Crystal record: Rb6Na2Au4BiSb3 (Cm)

This crystal was built from K3NaAu2Sb2 (Pm) by replacing K by Rb, then replacing 25% of the Sb by Bi in an ordered pattern.

Structure relaxed by HSE06 in the program VASP. Relaxed separately: r2SCAN (VASP) and the machine-learned potential PET-OMat-S+D3(BJ).

Computing times, on virtual CPUs of a shared Intel Xeon server
Method | k-points | One run
HSE06 (VASP) | 2×2×2 | 8.1 min on 16 CPUs
r2SCAN (VASP) | 4×3×3 | 6 min on 4 CPUs
PET-OMat-S+D3(BJ) | n/a | under 1 s on 1 CPU
One run is the wall time to compute the 16-atom cell from scratch, at fixed geometry with those k-points, plus any analysis of its bands, orbitals and charges, which differs between methods. Semilocal runs correct the energies, forces and stresses of HSE06 (VASP) for a coarse k-mesh, and a single run's time leaves them out.

Spin-orbit coupling is left out of the properties listed below, though the crystal holds Bi and Sb. The HSE06 k-mesh is coarse, which can put its gap about 0.05 eV off.

Method | Band gap (eV) | Formation energy (eV/atom) | Volume per atom (Å³) | Bulk modulus (GPa)
HSE06 | 1.25 | −0.485 | 35.96 | n/a
r2SCAN | 1.00 | −0.546 | 35.45 | n/a
PET-OMat-S+D3(BJ) | n/a | −0.395 | 33.89 | 19

In HSE06 the gap is indirect; the valence edge is mainly Sb p, Bi p and Au d.

At 0 K, PET-OMat-S+D3(BJ) finds no imaginary vibration in a supercell of 32 atoms.

The crystal is monoclinic (Cm). Its primitive cell in fractional coordinates:
a, b, c = 8.018, 9.278, 9.278 Å; α, β, γ = 91.84°, 112.57°, 112.57°
Na 0.6409 0.2271 0.7278
Na 0.6409 0.7278 0.2271
Rb 0.0057 0.0075 0.0075
Rb 0.9987 0.5048 0.5048
Rb 0.6797 0.1661 0.1661
Rb 0.6856 0.6639 0.6639
Rb 0.3209 0.3846 0.8862
Rb 0.3209 0.8862 0.3846
Bi 0.4465 0.8344 0.8344
Sb 0.4379 0.3347 0.3347
Sb 0.8884 0.5444 0.0466
Sb 0.8884 0.0466 0.5444
Au 0.1727 0.9555 0.7017
Au 0.1746 0.4533 0.2032
Au 0.1746 0.2032 0.4533
Au 0.1727 0.7017 0.9555